Relaxed structures: Bi2SbTe

Films of Bi2SbTe with (11-20) faces were cut to different thicknesses. Each has the bulk's composition, and bare surfaces. Indices refer to the conventional cell of the ordered crystal (R-3m). On the cubic axes of the simpler crystal in which Sb and Te aren't told apart, (11-20) is of the type {110}. The in-plane lattice was held at the bulk's, and all atoms relaxed.

The (11-20) surface of Bi2SbTe (R-3m), 6.9 Å film, relaxed in PBEsol:
12
Lattice="7.4196 0.0002 0 -2.854 7.4417 0 0 0 17.6017" pbc="T T F"
Te 3.71 0 6.567
Bi 1.047 1.862 6.574
Sb -1.427 3.721 6.6
Bi 3.519 5.58 6.574
Sb 0 0 8.801
Bi 4.913 1.856 8.801
Te 2.283 3.721 8.801
Bi -0.347 5.585 8.801
Te 3.71 0 11.035
Bi 1.047 1.862 11.027
Sb -1.427 3.721 11.001
Bi 3.519 5.58 11.027

The (11-20) surface of Bi2SbTe (R-3m), 9.2 Å film, relaxed in PBEsol:
16
Lattice="7.4196 0.0002 0 -2.854 7.4417 0 0 0 19.9025" pbc="T T F"
Te 3.71 0 6.42
Sb -1.427 3.721 6.444
Bi 0.831 1.501 6.67
Bi 3.734 5.941 6.67
Bi 4.808 1.897 8.491
Bi -0.242 5.545 8.491
Te 2.283 3.721 8.674
Sb 0 0 9.013
Sb -1.427 3.721 10.889
Te 3.71 0 11.228
Bi 1.185 1.824 11.411
Bi 3.381 5.618 11.411
Bi 5.161 2.22 13.232
Bi -0.596 5.222 13.232
Sb 0 0 13.458
Te 2.283 3.721 13.482

The (11-20) surface of Bi2SbTe (R-3m), 11.5 Å film, relaxed in PBEsol:
20
Lattice="7.4196 0.0002 0 -2.854 7.4417 0 0 0 22.2033" pbc="T T F"
Bi 0.8 1.368 6.463
Sb -1.427 3.721 6.544
Bi 3.766 6.074 6.463
Te 3.71 0 6.576
Bi 4.903 1.936 8.693
Bi -0.338 5.506 8.693
Te 2.283 3.721 8.763
Sb 0 0 8.939
Te 3.71 0 11.102
Bi 1.234 2.043 11.102
Sb -1.427 3.721 11.102
Bi 3.331 5.399 11.102
Sb 0 0 13.264
Te 2.283 3.721 13.44
Bi 4.903 1.936 13.51
Bi -0.338 5.506 13.51
Te 3.71 0 15.628
Bi 0.8 1.368 15.74
Sb -1.427 3.721 15.659
Bi 3.766 6.074 15.74

The (11-20) surface of Bi2SbTe (R-3m), 13.8 Å film, relaxed in PBEsol:
24
Lattice="7.4196 0.0002 0 -2.854 7.4417 0 0 0 24.5042" pbc="T T F"
Sb -1.427 3.721 6.404
Te 3.71 0 6.541
Bi 0.792 1.36 6.568
Bi 3.773 6.081 6.568
Bi 4.891 1.998 8.541
Bi -0.326 5.443 8.541
Te 2.283 3.721 8.903
Sb 0 0 9.033
Te 3.71 0 11.037
Sb -1.427 3.721 11.073
Bi 1.12 1.967 11.284
Bi 3.445 5.475 11.284
Bi 4.872 1.754 13.22
Bi -0.307 5.688 13.22
Sb 0 0 13.432
Te 2.283 3.721 13.468
Sb -1.427 3.721 15.471
Te 3.71 0 15.601
Bi 1.101 1.723 15.963
Bi 3.464 5.719 15.963
Bi 5.2 2.361 17.937
Bi -0.635 5.081 17.937
Te 2.283 3.721 17.964
Sb 0 0 18.1
